Relaxed structures: Ba2RuZnO6

In Ba2RuZnO6, every Zn atom was replaced by Cd or Hg. Each began in the structure of Ba2RuZnO6, and the atoms and the lattice relaxed within its symmetry.

Ba2RuZnO6 (Fm-3m), spin-polarized, not the ground state, relaxed in BEEF-vdW (VASP):
{"group": "Fm-3m", "cell": {"a": 8.185}, "sites": [["Ba", "8c", 0.25, 0.25, 0.25], ["O", "24e", 0, 0, 0.2614], ["Ru", "4b", 0, 0, 0.5], ["Zn", "4a", 0, 0, 0]]}

Ba2RuZnO6 (Fm-3m), spin-polarized, not the ground state, relaxed in HSE06 (our DFT code):
{"group": "Fm-3m", "cell": {"a": 8.054}, "sites": [["Ba", "8c", 0.25, 0.25, 0.25], ["O", "24e", 0, 0, 0.263], ["Ru", "4b", 0, 0, 0.5], ["Zn", "4a", 0, 0, 0]]}

Ba2RuCdO6 (Fm-3m), spin-polarized, relaxed in PBEsol (our DFT code):
{"group": "Fm-3m", "cell": {"a": 8.251}, "sites": [["Ba", "8c", 0.25, 0.25, 0.25], ["Cd", "4a", 0, 0, 0], ["O", "24e", 0, 0, 0.2688], ["Ru", "4b", 0, 0, 0.5]]}

Ba2RuCdO6 (Fm-3m), spin-polarized, relaxed in BEEF-vdW (VASP):
{"group": "Fm-3m", "cell": {"a": 8.431}, "sites": [["Ba", "8c", 0.25, 0.25, 0.25], ["Cd", "4a", 0, 0, 0], ["O", "24e", 0, 0, 0.27], ["Ru", "4b", 0, 0, 0.5]]}

Ba2RuCdO6 (Fm-3m), spin-polarized, relaxed in HSE06 (our DFT code):
{"group": "Fm-3m", "cell": {"a": 8.287}, "sites": [["Ba", "8c", 0.25, 0.25, 0.25], ["Cd", "4a", 0, 0, 0], ["O", "24e", 0, 0, 0.2709], ["Ru", "4b", 0, 0, 0.5]]}

Ba2RuHgO6 (Fm-3m), spin-polarized, unstable to distortion according to a learned potential, relaxed in PBEsol (our DFT code):
{"group": "Fm-3m", "cell": {"a": 8.34}, "sites": [["Ba", "8c", 0.25, 0.25, 0.25], ["Hg", "4a", 0, 0, 0], ["O", "24e", 0, 0, 0.2715], ["Ru", "4b", 0, 0, 0.5]]}

Ba2RuHgO6 (Fm-3m), spin-polarized, unstable to distortion according to a learned potential, relaxed in BEEF-vdW (VASP):
{"group": "Fm-3m", "cell": {"a": 8.531}, "sites": [["Ba", "8c", 0.25, 0.25, 0.25], ["Hg", "4a", 0, 0, 0], ["O", "24e", 0, 0, 0.2729], ["Ru", "4b", 0, 0, 0.5]]}

Ba2RuCdO6 (Fm-3m), held on the lattice of Ba2RuZnO6, spin-polarized, relaxed in r2SCAN (our DFT code):
{"group": "Fm-3m", "cell": {"a": 8.068}, "sites": [["Ba", "8c", 0.25, 0.25, 0.25], ["Cd", "4a", 0, 0, 0], ["O", "24e", 0, 0, 0.2669], ["Ru", "4b", 0, 0, 0.5]]}

Ba2RuCdO6 (Fm-3m), held on the lattice of Ba2RuZnO6, spin-polarized, relaxed in PBEsol (our DFT code):
{"group": "Fm-3m", "cell": {"a": 8.012}, "sites": [["Ba", "8c", 0.25, 0.25, 0.25], ["Cd", "4a", 0, 0, 0], ["O", "24e", 0, 0, 0.2662], ["Ru", "4b", 0, 0, 0.5]]}

Ba2RuCdO6 (Fm-3m), held on the lattice of Ba2RuZnO6, spin-polarized, relaxed in BEEF-vdW (VASP):
{"group": "Fm-3m", "cell": {"a": 8.185}, "sites": [["Ba", "8c", 0.25, 0.25, 0.25], ["Cd", "4a", 0, 0, 0], ["O", "24e", 0, 0, 0.2675], ["Ru", "4b", 0, 0, 0.5]]}

Ba2RuCdO6 (Fm-3m), held on the lattice of Ba2RuZnO6, spin-polarized, relaxed in HSE06 (our DFT code):
{"group": "Fm-3m", "cell": {"a": 8.054}, "sites": [["Ba", "8c", 0.25, 0.25, 0.25], ["Cd", "4a", 0, 0, 0], ["O", "24e", 0, 0, 0.2682], ["Ru", "4b", 0, 0, 0.5]]}
